Computed properties of Fe3CoNi2 (C2/m)

The starting structure is that of NiFe (P4/mmm), with 1/3 of the Ni replaced by Co in one ordered arrangement.

Structure relaxed by PBE in the program VASP. Also run on that structure: r2SCAN (VASP). Relaxed separately: the machine-learned potential SevenNet-0.

Computing times, on virtual CPUs of a shared server
Method | k-points | One run
PBE (VASP) | 12×12×8 | 4.3 min on 6 CPUs
r2SCAN (VASP) | 12×12×8 | 10 min on 16 CPUs
SevenNet-0 | n/a | under 1 s on 1 CPU
One run is the wall time to compute the 6-atom cell from scratch, at fixed geometry with those k-points, plus any analysis of its bands, orbitals and charges, which differs between methods.

The density of states is a broadened average over interpolated bands, and can be 20% or more from the value at the Fermi level itself. The spins were started parallel, and another order may lie lower.

The crystal is monoclinic (C2/m). Its primitive cell in extended XYZ format, in Å:
6
Lattice="3.9207 -1.8058 0.0419 3.9207 1.8058 0.0419 -1.4942 0 4.7758" pbc="T T T"
Fe 5.542 0 3.247
Fe 3.921 0 0.042
Fe 0.806 0 1.613
Co 3.174 0 2.43
Ni 0.064 0 4.012
Ni 6.283 0 0.848

Property | Method and value
Formation energy (eV/atom) | PBE gives −0.028, SevenNet-0 gives −0.046
Spin moment per atom (μB) | PBE gives 1.76, r2SCAN gives 1.92
Volume per atom (Å³) | PBE gives 11.31, SevenNet-0 gives 11.32
Bulk modulus (GPa) | SevenNet-0 gives 138
Density of states at E_F (states/eV per atom) | PBE gives 0.88, r2SCAN gives 0.82

It has no band gap in PBE, and the states at the Fermi level are mainly Fe d and Ni d. The force field MEAM disagrees on the bulk modulus, giving 191 GPa.

At 0 K, SevenNet-0 finds no imaginary vibration in a supercell of 48 atoms.